Triclinic C12H10Br2ZnN2O4 from first principles

C12H10Br2ZnN2O4 was derived from C12H10Cl2HgN2O4 (P-1) by replacing Hg by Zn, then replacing Cl by Br.

Method
Structure relaxed by HSE06+D3 in the program VASP. Also run on that structure: G0W0@r2SCAN (VASP).

Computing times, on virtual CPUs of a shared AMD EPYC server
Method | k-points | One run
HSE06+D3 (VASP) | 4×2×1 | not given
r2SCAN+D3(BJ) (our DFT code) | 6×3×2 | 85 s on 1 CPU
r2SCAN+rVV10 (VASP) | 6×3×2 | not given
DD-RSH-CAM (our DFT code) | 3×2×1 | 55 s on 1 CPU
G0W0@r2SCAN (VASP) | 4×2×1 | not given
evGW0@r2SCAN (VASP) | 4×2×1 | not given
One run is the wall time to compute the 31-atom cell from scratch, at fixed geometry with those k-points, plus any analysis of its bands, orbitals and charges, which differs between methods. One run of DD-RSH-CAM (our DFT code) leaves out the run for its permittivity. Semilocal runs correct the energies, forces and stresses of HSE06+D3 (VASP) for a coarse k-mesh, and a single run's time leaves them out.

The G0W0@r2SCAN gap is rough, as its basis and k-mesh aren't fully converged. HSE06+D3 (VASP): In tests on layered crystals, this functional mostly had a layer's own lattice within 1%, but put the layers 2 to 3% too far apart. The HSE06+D3 k-mesh is coarse, which can put its gap about 0.1 eV off.

Structure
Triclinic, P-1 (No. 2), with a = 3.726 Å, b = 6.849 Å, c = 14.014 Å, α = 101.2°, β = 95.9°, γ = 92.0°
H 2i (0.417, 0.448, 0.5959), 2i (0.563, 0.338, 0.2396), 2i (0.380, 0.484, 0.0924), 2i (0.277, 0.038, 0.2895), 2i (0.899, 0.153, 0.0383)
C 2i (0.508, 0.611, 0.3392), 2i (0.495, 0.492, 0.2467), 2i (0.396, 0.573, 0.1657), 2i (0.310, 0.772, 0.1807), 2i (0.184, 0.873, 0.1006), 2i (0.339, 0.882, 0.2757)
N 2i (0.564, 0.196, 0.6467)
O 2i (0.063, 0.040, 0.1171), 2i (0.206, 0.771, 0.0122)
Br 2i (0.024, 0.782, 0.5584)
Zn 1f (1/2, 0, 1/2)

Properties
Method | Band gap (eV) | Volume per atom (Å³)
HSE06+D3 | 3.01 | 11.24
G0W0@r2SCAN | 4.52 | n/a

In HSE06+D3 the gap is indirect; the valence edge is mainly Br p; the conduction edge is mainly C p. The self-consistent evGW0@r2SCAN in the program VASP gives a band gap of 4.89 eV. rVV10 in our DFT code disagrees on the band gap, giving 1.71 eV. Local-orbital vdW-DF-C09 in the program SIESTA disagrees on the band gap, giving 1.74 eV.

Stability
At 0 K, rVV10 in our DFT code finds no imaginary vibration at the zone centre.